Relaxed structures: Ge2Ti2Te5

The amount of Al in Ge2Ti2Te5 was varied, by putting it in place of one Ge atom in cells of 36 and 18 atoms. In each cell the atoms and the lattice relaxed.

Al substituting for Ge in Ge2Ti2Te5 (P-3m1), 12.5% Al, relaxed in rev-vdW-DF2 (Quantum ESPRESSO):
{"group": "P3m1", "cell": {"a": 7.659, "c": 18.31}, "sites": [["Al", "1a", 0, 0, 0.8871], ["Ge", "1c", "2/3", "1/3", 0.097], ["Ge", "3d", 0.1683, 0.3366, 0.103], ["Ge", "3d", 0.5004, 0.0009, 0.8969], ["Te", "1a", 0, 0, 0.2306], ["Te", "1a", 0, 0, 0.5853], ["Te", "1b", "1/3", "2/3", 0.9993], ["Te", "1c", "2/3", "1/3", 0.4154], ["Te", "1c", "2/3", "1/3", 0.7698], ["Te", "3d", 0.0011, 0.5006, 0.5853], ["Te", "3d", 0.0015, 0.5008, 0.2303], ["Te", "3d", 0.1656, 0.3313, 0.7725], ["Te", "3d", 0.1666, 0.3332, 0.4165], ["Te", "3d", 0.3316, 0.1658, 0.9991], ["Ti", "1b", "1/3", "2/3", 0.3263], ["Ti", "1b", "1/3", "2/3", 0.6764], ["Ti", "3d", 0.3319, 0.1659, 0.326], ["Ti", "3d", 0.3336, 0.1668, 0.6748]]}

Al substituting for Ge in Ge2Ti2Te5 (P-3m1), 25% Al, relaxed in rev-vdW-DF2 (Quantum ESPRESSO):
18
Lattice="1.9519 3.3809 0 1.9519 -3.3809 0 0 0 -35.2463" pbc="T T T"
Ge 1.952 -1.127 -33.391
Te 1.952 1.127 -31.188
Ti 0 0 -29.434
Te 1.952 -1.127 -27.832
Te 1.952 1.127 -24.751
Ti 0 0 -23.138
Te 1.952 -1.127 -21.399
Ge 1.952 1.127 -19.323
Te 0 0 -17.58
Al 1.952 -1.127 -15.749
Te 1.952 1.127 -13.925
Ti 0 0 -12.115
Te 1.952 -1.127 -10.522
Te 1.952 1.127 -7.441
Ti 0 0 -5.836
Te 1.952 -1.127 -4.087
Ge 1.952 1.127 -1.872
Te 0 0 -0.012
